NaScS2 (R3m)

The starting structure is a calculated one from the Alexandria database (agm003115009).

Method
The geometry is from r2SCAN (VASP, 450 eV cutoff) under symmetry constraints. Single-point runs followed with the hybrid HSE06 (VASP).

Computing times, on virtual CPUs of a shared Intel Xeon server
Method | k-points | One run
r2SCAN (VASP) | 9×9×9 | 93 s on 1 CPU
MS2 (VASP) | 9×9×9 | 2.3 min on 1 CPU
M11-L (VASP) | 9×9×9 | 12 min on 1 CPU
M06-SX (VASP) | 5×5×5 | 5.3 min on 4 CPUs
HSE06 (VASP) | 5×5×5 | 5.4 min on 4 CPUs
RPA@r2SCAN (VASP) | n/a | 36 min on 8 CPUs
One run is the wall time to compute the 4-atom cell from scratch, at fixed geometry with those k-points, plus any analysis of its bands, orbitals and charges, which differs between methods. The RPA's time for a cell covers about twenty starts of its program, on the primitive cell and several k-meshes, which count as one run.

The formation energy's elemental references include the S8 molecule. A mobility here is the drift mobility that phonons alone allow, with no impurities, defects or alloy disorder; a Hall mobility can be 0.6 to 2 times that. It is from the Boltzmann equation at the r2SCAN geometry, with bands fitted to a separate HSE06 run and spin–orbit coupling added. The phonons and couplings are PBEsol's, as the program for them takes no meta-GGA. The phonons are adjusted to match the speeds of sound and zone-centre vibrations of r2SCAN (VASP), and PBEsol's permittivity is lowered by a rule tuned to measured ones. In tests with r2SCAN the mobility was 0.7 to 1.2 times the highest measured one for the purest crystals (Si, Ge, GaAs and InP). Across 33 crystals this ratio was typically 1.3, as it was with PBEsol, and between 0.8 and 5 in four cases out of five. A change of under about 10% can be numerical.

Structure
The crystal is trigonal (R3m). Its primitive cell in extended XYZ format, in Å:
4
Lattice="-1.8688 3.2369 0 1.8688 3.2369 0 -1.8688 -1.079 -6.7539" pbc="T T T"
Na 0 2.158 -6.75
S -1.869 1.079 -4.88
S 0 2.158 -1.989
Sc -1.869 3.237 -3.438

Stability
At 0 K, r2SCAN finds no imaginary vibration at the zone centre. The RPA's numerical error is about 5 meV per atom in a crystal with a clear gap and 15 in one without, or at times three times that, so it doesn't resolve smaller differences. In RPA@r2SCAN (VASP), at the r2SCAN geometry, this crystal's formation energy from the elements is −2.073 eV/atom.

Properties
Property | Method and value
Band gap (eV) | r2SCAN gives 2.09, HSE06 gives 2.77
Formation energy (eV/atom) | r2SCAN gives −1.998
Volume per atom (Å³) | r2SCAN gives 20.43
Hole mobility at 300 K (mean over directions), in cm²/(V s) | r2SCAN gives 30.8

In r2SCAN the gap is indirect; the valence edge is mainly S p; the conduction edge is mainly Sc d.

Experiment
A sample of this composition has been made, with a cell that fits R-3m (quoted by Havlák et al., 2015).